Monoclinic BaSrBi2B2S8 from first principles

This crystal was derived from BaBiBS4 (C2/m) by replacing 50% of the Ba by Sr in an ordered pattern.

Method
The geometry is from r2SCAN (our DFT code, 500 eV cutoff) under symmetry constraints. Single-point runs followed with the hybrid HSE06 (our DFT code). Values from PBEsol (our DFT code) follow a separate relaxation.

Computing times, on virtual CPUs of a shared AMD EPYC server
Method | k-points | One run
r2SCAN (our DFT code) | 5×5×4 | 2.7 min on 1 CPU
PBEsol (our DFT code) | 5×5×4 | 81 s on 1 CPU
r2SCAN+D3(BJ) (our DFT code) | 5×5×4 | 90 s on 1 CPU
MN12-L (VASP) | 5×5×4 | not given
B3PW91 (VASP) | 3×3×2 | not given
HSE06 (our DFT code) | 3×3×2 | 75 s on 1 CPU
One run is the wall time to compute the 14-atom cell from scratch, at fixed geometry with those k-points, plus any analysis of its bands, orbitals and charges, which differs between methods.

Spin-orbit coupling is left out of the properties listed below, though the crystal holds Bi. The formation energy's elemental references include the S8 molecule.

Structure
The crystal is monoclinic (Cm). Its primitive cell in extended XYZ format, in Å:
14
Lattice="7.4093 -3.1173 -0.0162 7.4093 3.1173 -0.0162 -1.5222 0 7.4766" pbc="T T T"
B 0.565 0 4.9
B 12.745 0 2.535
S -0.682 0 6.19
S 14.084 0 1.341
S 3.512 0 7.138
S 9.691 0 0.381
S 8.603 -1.567 4.217
S 4.651 1.565 3.171
S 4.651 -1.565 3.171
S 8.603 1.567 4.217
Sr 2.43 0 1.36
Ba 10.914 0 6.031
Bi 6.36 0 1.799
Bi 6.947 0 5.661

Bi has 3 S at 2.51 to 2.70 Å; B has 3 S at 1.79 to 1.81 Å.

Properties
Property | r2SCAN | HSE06 | PBEsol
Band gap (eV) | 2.20 | 2.63 | 1.51
Formation energy (eV/atom) | −1.100 | n/a | −0.956
Volume per atom (Å³) | 24.66 | n/a | 22.95
Harmonic-mean hole mass (m_e) | 0.72 | n/a | 0.62
Long-wavelength refractive index | 2.44 | n/a | 2.77

In r2SCAN the gap is indirect; the valence edge is mainly S p; the conduction edge is mainly Bi p and S p.

Stability
At 0 K, r2SCAN finds a vibration that is very soft or unstable.